Magnetic moments of PbCrSn (C222)

The starting structure is that of MoSn2 (P6222), with Mo replaced by Cr, and the Sn on one of its sites replaced by Pb.

VASP relaxed the atoms and the lattice in PBE, with PBE PAW potentials (Cr_pv, Sn_d, Pb_d), a 520 eV cutoff, Gaussian smearing of 0.1 eV and 5×5×2 k-points along the computed cell's own vectors. The spins are collinear and spin–orbit coupling is left out, so no moment has an orbital part. An atom's moment is the part within a sphere round it, so the atoms' moments needn't add up to the cell's. In a test, such moments on V to Ni lay typically 0.2 to 0.4 μB from measured ordered moments. In a test, a search of spin orders like the one below ended with antiparallel spins for three in four known antiferromagnets, and with parallel ones for seven in eight ferromagnets.

Computing times, on virtual CPUs of a shared Intel Xeon server
Method | k-points | Work | Runs | Total CPU time
PBE (VASP) | 5×5×2 | 1 cell of 18 atoms, relaxed | 8 | 8.9 h
A total includes any relaxation, mostly from another method's geometry, and further runs for band edges, spin states, other properties or references, whose cells and meshes can differ.

The PBE formation energy is against the pure elements, each relaxed by the same method, and has no fitted corrections. In a test on known compounds, such values lay typically 0.05 eV per atom from measured enthalpies, and over 0.18 in one case of ten.

The crystal is orthorhombic (C222). Its 18-atom cell in fractional coordinates:
a, b, c = 5.818, 5.837, 14.087 Å; α, β, γ = 90°, 90°, 120.11°
Cr 0 0 0.0025
Cr 0 0 0.3308
Cr 0 0 0.6667
Cr 0.5 0 0.0009
Cr 0.5 0.5 0.3324
Cr 0 0.5 0.6667
Sn 0.1665 0.3323 0.4996
Sn 0.8335 0.1658 0.8337
Sn 0.336 0.168 0.1667
Sn 0.664 0.832 0.1667
Sn 0.1665 0.8342 0.8337
Sn 0.8335 0.6677 0.4996
Pb 0.5 0 0.387
Pb 0.5 0.5 0.7193
Pb 0 0.5 0.0525
Pb 0.5 0 0.614
Pb 0.5 0.5 0.9463
Pb 0 0.5 0.2808

Spin moments in μB, in the same order of atoms:
PBE: 3.20 3.20 −3.17 −3.10 −3.10 3.08 0.00 0.00 0.02 0.02 0.00 0.00 0.00 0.00 0.00 0.00 0.00 0.00

Net spin moment of the 18-atom cell: PBE gives 0.19 μB
Formation energy: PBE gives 0.270 eV/atom
Volume: PBE gives 22.99 Å³ per atom

In PBE the state given has antiparallel spins that don't cancel, and no gap or one of under 0.1 eV. Its spins started with sizes of 3 μB on Cr. The crystal was first relaxed from a start with parallel spins, and two other patterns of signs were then tried at that geometry. The lower lay 99 meV per atom of Cr below the first state, so it was relaxed in its turn and is the one given. The first had parallel spins, with a net moment of 17.88 μB for this cell. An order that wasn't tried may lie lower. The relaxation kept the symmetry of the atoms and their starting spins. Any distortions of under 0.02 Å were then averaged out. The crystal started in the space group P6222 and ended in C222. That change may belong to this one state at 0 K, and need not be seen in a sample.

As the formation energy is positive, the crystal is unstable against its elements in this method.